Crystal record: Ir3Cu (I4/mmm)

This crystal was derived from Ir3Rh (I4/mmm) by replacing Rh by Cu.

r2SCAN: meta-GGA DFT (VASP), gave the structure
PBEsol: plane-wave DFT (VASP), relaxed for itself
MACE-MPA-0: machine-learned potential, relaxed for itself

Computing times, on virtual CPUs of a shared Intel Xeon server
Method | k-points | One run
r2SCAN (VASP) | 14×14×14 | not given
r2SCAN (GPAW) | 14×14×14 | 5.6 min on 8 CPUs
PBEsol (VASP) | 14×14×14 | not given
rMS-RPBEl (VASP) | 14×14×14 | not given
MACE-MPA-0 | n/a | under 1 s on 1 CPU
One run is the wall time to compute the 4-atom cell from scratch, at fixed geometry with those k-points, plus any analysis of its bands, orbitals and charges, which differs between methods.

The Fermi velocity is from interpolated bands, which at times puts it 10 to 20% too low. The density of states is a broadened average over interpolated bands, and can be 20% or more from the value at the Fermi level itself.

data_Ir3Cu
_symmetry_space_group_name_H-M 'I4/mmm'
_symmetry_Int_Tables_number 139
_cell_length_a 3.793
_cell_length_b 3.793
_cell_length_c 7.623
_cell_angle_alpha 90
_cell_angle_beta 90
_cell_angle_gamma 90
loop_
_atom_site_label
_atom_site_fract_x
_atom_site_fract_y
_atom_site_fract_z
Cu1 0 0 0
Ir1 0 0 0.5
Ir2 0 0.5 0.25

Formation energy (eV/atom): r2SCAN gives 0.079, PBEsol gives 0.102, MACE-MPA-0 gives 0.109
Volume per atom (Å³): r2SCAN gives 13.71, PBEsol gives 13.50, MACE-MPA-0 gives 13.83
Bulk modulus (GPa): MACE-MPA-0 gives 315
Density of states at E_F (states/eV per atom): r2SCAN gives 0.92, PBEsol gives 0.96
Highest phonon at Γ (cm⁻¹): PBEsol gives 222, MACE-MPA-0 gives 180
Mean Fermi velocity (10⁵ m/s): r2SCAN gives 4.2, PBEsol gives 4.1

It has no band gap in r2SCAN, and the states at the Fermi level are mainly Ir d.

At 0 K, PBEsol finds no imaginary vibration at the zone centre. In r2SCAN it is unstable against its elements.